Relaxed structures: VO

The crystal structure of VO was changed from R-3m to wurtzite, C2/m or zinc blende. The composition was held, and the atoms and the lattice relaxed within each structure's symmetry.

VO (R-3m), started as R-3m, relaxed in PBEsol (VASP):
{"group": "R-3m", "cell": {"a": 2.63, "c": 8.584}, "sites": [["O", "3a", 0, 0, 0], ["V", "3b", 0, 0, 0.5]]}

VO (R-3m), started as R-3m, relaxed in N12 (VASP):
{"group": "R-3m", "cell": {"a": 2.634, "c": 8.492}, "sites": [["O", "3a", 0, 0, 0], ["V", "3b", 0, 0, 0.5]]}

VO (R-3m), started as R-3m, relaxed in revTPSS (VASP):
{"group": "R-3m", "cell": {"a": 2.645, "c": 8.676}, "sites": [["O", "3a", 0, 0, 0], ["V", "3b", 0, 0, 0.5]]}

VO (R-3m), started as R-3m, relaxed in HSE06 (our DFT code):
{"group": "R-3m", "cell": {"a": 2.62, "c": 8.61}, "sites": [["O", "3a", 0, 0, 0], ["V", "3b", 0, 0, 0.5]]}

VO (P63mc), unstable to distortion according to a learned potential, relaxed in r2SCAN (our DFT code):
{"group": "P6_3mc", "cell": {"a": 2.731, "c": 6.231}, "sites": [["O", "2b", "1/3", "2/3", 0.341], ["V", "2b", "1/3", "2/3", 0.035]]}

VO (P63mc), unstable to distortion according to a learned potential, relaxed in PBEsol (VASP):
{"group": "P6_3mc", "cell": {"a": 2.72, "c": 6.204}, "sites": [["O", "2b", "1/3", "2/3", 0.3417], ["V", "2b", "1/3", "2/3", 0.0343]]}

VO (P63mc), unstable to distortion according to a learned potential, relaxed in N12 (VASP):
{"group": "P6_3mc", "cell": {"a": 2.722, "c": 6.156}, "sites": [["O", "2b", "1/3", "2/3", 0.3416], ["V", "2b", "1/3", "2/3", 0.0344]]}

VO (P63mc), unstable to distortion according to a learned potential, relaxed in revTPSS (VASP):
{"group": "P6_3mc", "cell": {"a": 2.718, "c": 6.318}, "sites": [["O", "2b", "1/3", "2/3", 0.3402], ["V", "2b", "1/3", "2/3", 0.0358]]}

VO (P63mc), unstable to distortion according to a learned potential, relaxed in HSE06 (our DFT code):
{"group": "P6_3mc", "cell": {"a": 2.697, "c": 6.231}, "sites": [["O", "2b", "1/3", "2/3", 0.3388], ["V", "2b", "1/3", "2/3", 0.0372]]}

VO (F-43m), spin-polarized, not the ground state, relaxed in r2SCAN (our DFT code):
{"group": "F-43m", "cell": {"a": 4.576}, "sites": [["O", "4d", 0.25, 0.25, 0.75], ["V", "4a", 0, 0, 0]]}

VO (F-43m), spin-polarized, not the ground state, relaxed in PBEsol (VASP) (doubtful):
{"group": "F-43m", "cell": {"a": 4.494}, "sites": [["O", "4d", 0.25, 0.25, 0.75], ["V", "4a", 0, 0, 0]]}

VO (F-43m), spin-polarized, not the ground state, relaxed in N12 (VASP) (doubtful):
{"group": "F-43m", "cell": {"a": 4.487}, "sites": [["O", "4d", 0.25, 0.25, 0.75], ["V", "4a", 0, 0, 0]]}

VO (F-43m), spin-polarized, not the ground state, relaxed in revTPSS (VASP):
{"group": "F-43m", "cell": {"a": 4.579}, "sites": [["O", "4d", 0.25, 0.25, 0.75], ["V", "4a", 0, 0, 0]]}

VO (F-43m), spin-polarized, not the ground state, relaxed in HSE06 (our DFT code):
{"group": "F-43m", "cell": {"a": 4.579}, "sites": [["O", "4d", 0.25, 0.25, 0.75], ["V", "4a", 0, 0, 0]]}
